Relaxed structures: SrBeAsH

One point defect at a time was put into SrBeAsH: As vacancy; H interstitial. The perfect cell has 36 atoms. Its lattice was held, and the atoms relaxed.

SrBeAsH (P3m1), relaxed in PBEsol:
{"group": "P3m1", "cell": {"a": 3.965, "c": 4.628}, "sites": [["As", "1b", "1/3", "2/3", 0.4667], ["Be", "1c", "2/3", "1/3", 0.5642], ["H", "1c", "2/3", "1/3", 0.8825], ["Sr", "1a", 0, 0, 0.9985]]}

A neutral As vacancy in SrBeAsH (P3m1), 36-atom cell, spin-polarized, relaxed in r2SCAN:
{"group": "R3m", "cell": {"a": 11.996, "c": 14.163}, "sites": [["As", "3a", 0, 0, 0.0421], ["As", "3a", 0, 0, 0.3798], ["As", "18c", 0.0018, 0.3336, 0.0449], ["Be", "9b", 0.2153, 0.4306, 0.4089], ["Be", "9b", 0.2207, 0.1103, 0.0777], ["Be", "9b", 0.2218, 0.1109, 0.4132], ["H", "9b", 0.2136, 0.1068, 0.8428], ["H", "9b", 0.2204, 0.1102, 0.1806], ["H", "9b", 0.2213, 0.1106, 0.5166], ["Sr", "9b", 0.1089, 0.5545, 0.5539], ["Sr", "9b", 0.1106, 0.5553, 0.8898], ["Sr", "9b", 0.1109, 0.2217, 0.5609]]}

A neutral As vacancy in SrBeAsH (P3m1), 36-atom cell, spin-polarized, relaxed in PBEsol (doubtful):
{"group": "R3m", "cell": {"a": 11.895, "c": 13.883}, "sites": [["As", "3a", 0, 0, 0.0429], ["As", "3a", 0, 0, 0.3796], ["As", "18c", 0.0001, 0.3342, 0.7118], ["Be", "9b", 0.2166, 0.4332, 0.4077], ["Be", "9b", 0.2212, 0.1106, 0.0768], ["Be", "9b", 0.2221, 0.111, 0.4113], ["H", "9b", 0.2118, 0.1059, 0.8445], ["H", "9b", 0.2204, 0.1102, 0.1828], ["H", "9b", 0.2215, 0.1108, 0.5181], ["Sr", "9b", 0.1083, 0.5541, 0.5549], ["Sr", "9b", 0.1106, 0.5553, 0.8893], ["Sr", "9b", 0.1106, 0.5553, 0.2251]]}

A neutral H interstitial in SrBeAsH (P3m1), 36-atom cell, spin-polarized, relaxed in r2SCAN:
{"group": "R3m", "cell": {"a": 11.996, "c": 14.163}, "sites": [["As", "9b", 0.1016, 0.5508, 0.9312], ["As", "9b", 0.1108, 0.2217, 0.5945], ["As", "9b", 0.1109, 0.5554, 0.5951], ["Be", "3a", 0, 0, 0.286], ["Be", "3a", 0, 0, 0.629], ["Be", "3a", 0, 0, 0.956], ["Be", "18c", 0.0004, 0.3368, 0.2967], ["H", "3a", 0, 0, 0.0578], ["H", "3a", 0, 0, 0.1804], ["H", "3a", 0, 0, 0.3911], ["H", "3a", 0, 0, 0.732], ["H", "18c", 0.0029, 0.3346, 0.733], ["Sr", "9b", 0.2175, 0.1088, 0.1096], ["Sr", "9b", 0.2206, 0.1103, 0.4376], ["Sr", "9b", 0.2222, 0.1111, 0.7735]]}

A neutral H interstitial in SrBeAsH (P3m1), 36-atom cell, spin-polarized, relaxed in PBEsol:
{"group": "R3m", "cell": {"a": 11.895, "c": 13.883}, "sites": [["As", "9b", 0.1033, 0.5516, 0.6074], ["As", "9b", 0.1105, 0.5553, 0.2709], ["As", "9b", 0.1109, 0.2217, 0.2707], ["Be", "3a", 0, 0, 0.3038], ["Be", "3a", 0, 0, 0.6281], ["Be", "3a", 0, 0, 0.961], ["Be", "18c", 0.0005, 0.3363, 0.9712], ["H", "3a", 0, 0, 0.0701], ["H", "3a", 0, 0, 0.4101], ["H", "3a", 0, 0, 0.733], ["H", "3a", 0, 0, 0.8512], ["H", "18c", 0.0023, 0.3343, 0.4107], ["Sr", "9b", 0.2172, 0.1086, 0.7841], ["Sr", "9b", 0.2204, 0.1102, 0.1133], ["Sr", "9b", 0.2221, 0.1111, 0.4489]]}
